YSbSe3 (Cc)

This crystal was built from BiSbTe3 (Cc; itself made from Sb2Te3 by substitution) by replacing Te by Se, then replacing Bi by Y.

How was it computed?
We optimised the atoms and lattice with plane-wave PBEsol in VASP, keeping the symmetry. We then ran the hybrid HSEsol (VASP) and r2SCAN (VASP) on the result.

Computing times, on virtual CPUs of a shared Intel Xeon server
Method | k-points | One run
PBEsol (VASP) | 5×5×4 | 3.4 min on 1 CPU
r2SCAN (VASP) | 5×5×4 | 10 min on 1 CPU
HSEsol (VASP) | 3×3×2 | 11 min on 2 CPUs
One run is the wall time to compute the 10-atom cell from scratch, at fixed geometry with those k-points, plus any analysis of its bands, orbitals and charges, which differs between methods.

Spin-orbit coupling is left out of the properties listed below, though the crystal holds Sb.

Where are the atoms?
The crystal is monoclinic (Cc). Its primitive cell in extended XYZ format, in Å:
10
Lattice="5.2333 -3.5752 -0.1804 5.2333 3.5752 -0.1804 -2.2843 0 6.8472" pbc="T T T"
Sb 2.769 1.278 1.846
Sb 1.627 -1.278 5.27
Se 8.811 -0.339 0.029
Se 0.473 -0.301 3.119
Se -0.669 0.301 6.543
Se 7.669 0.339 3.453
Se 3.489 0.618 5.115
Se 4.631 -0.618 1.692
Y 6.626 1.327 0.97
Y 5.484 -1.327 4.394

Y has 6 Se at 2.87 to 2.94 Å; Sb has 4 Se at 2.63 to 3.06 Å.

What does the calculation predict?
Band gap (eV): PBEsol gives 0.25, HSEsol gives 0.65, r2SCAN gives 0.46
Formation energy (eV/atom): PBEsol gives −0.975
Volume per atom (Å³): PBEsol gives 25.33

The machine-learned potential PET-MAD-S 1.6 has no result, as it relaxes the parent to another structure.